Crystal record: MgIrNiGa (F-43m)

The starting structure is a calculated one from the Alexandria database (agm001355520).

We optimised the atoms and lattice with plane-wave r2SCAN in our DFT code, keeping the symmetry. For comparison we relaxed it with PBEsol (our DFT code), the machine-learned potential MACE-MPA-0 and the hybrid HSE06 (our DFT code).

Computing times, on virtual CPUs of a shared AMD EPYC server
Method | k-points | One run
r2SCAN (our DFT code) | 11×11×11 | 43 s on 1 CPU
r2SCAN (GPAW) | 11×11×11 | not given
PBEsol (our DFT code) | 11×11×11 | 25 s on 1 CPU
MS0 (VASP) | 11×11×11 | not given
r2SCAN (our DFT code, second run) | 11×11×11 | 17 s on 1 CPU
HSE06 (our DFT code) | 10×10×10 | 44 s on 6 CPUs
MACE-MPA-0 | n/a | under 1 s on 1 CPU
PBEsol+DMFT (w2dynamics) | 10×10×10 | not given
One run is the wall time to compute the 4-atom cell from scratch, at fixed geometry with those k-points, plus any analysis of its bands, orbitals and charges, which differs between methods. DMFT's k-points and times are for primitive cells, which can have fewer atoms, and one run covers its bands and all the iterations of its loop.

The properties listed below are for a state with no moment on Ni. HSE06 tends to make a metal's bands too wide and its moments too large, so a GGA is often nearer to measurement. The density of states is a broadened average over interpolated bands, and can be 20% or more from the value at the Fermi level itself. The k-mesh alone can make changes of about 3% in the density of states, so its trend here is hardly resolved.

The crystal is cubic (F-43m). Its primitive cell in fractional coordinates:
a, b, c = 4.234, 4.234, 4.234 Å; α, β, γ = 60°, 60°, 60°
Mg 0 0 0
Ni 0.75 0.75 0.75
Ga 0.5 0.5 0.5
Ir 0.25 0.25 0.25

Property | Method and value
Formation energy (eV/atom) | r2SCAN gives −0.414, PBEsol gives −0.377, MACE-MPA-0 gives −0.401, HSE06 gives −0.492
Bulk modulus (GPa) | PBEsol gives 169, MACE-MPA-0 gives 152, HSE06 gives 168
Density of states within 0.4 eV of E_F (states/eV per atom) | r2SCAN gives 0.38, PBEsol gives 0.40, HSE06 gives 0.32
Shear modulus (GPa) | PBEsol gives 45, MACE-MPA-0 gives 48

At 0 K, PBEsol finds no imaginary vibration at the zone centre.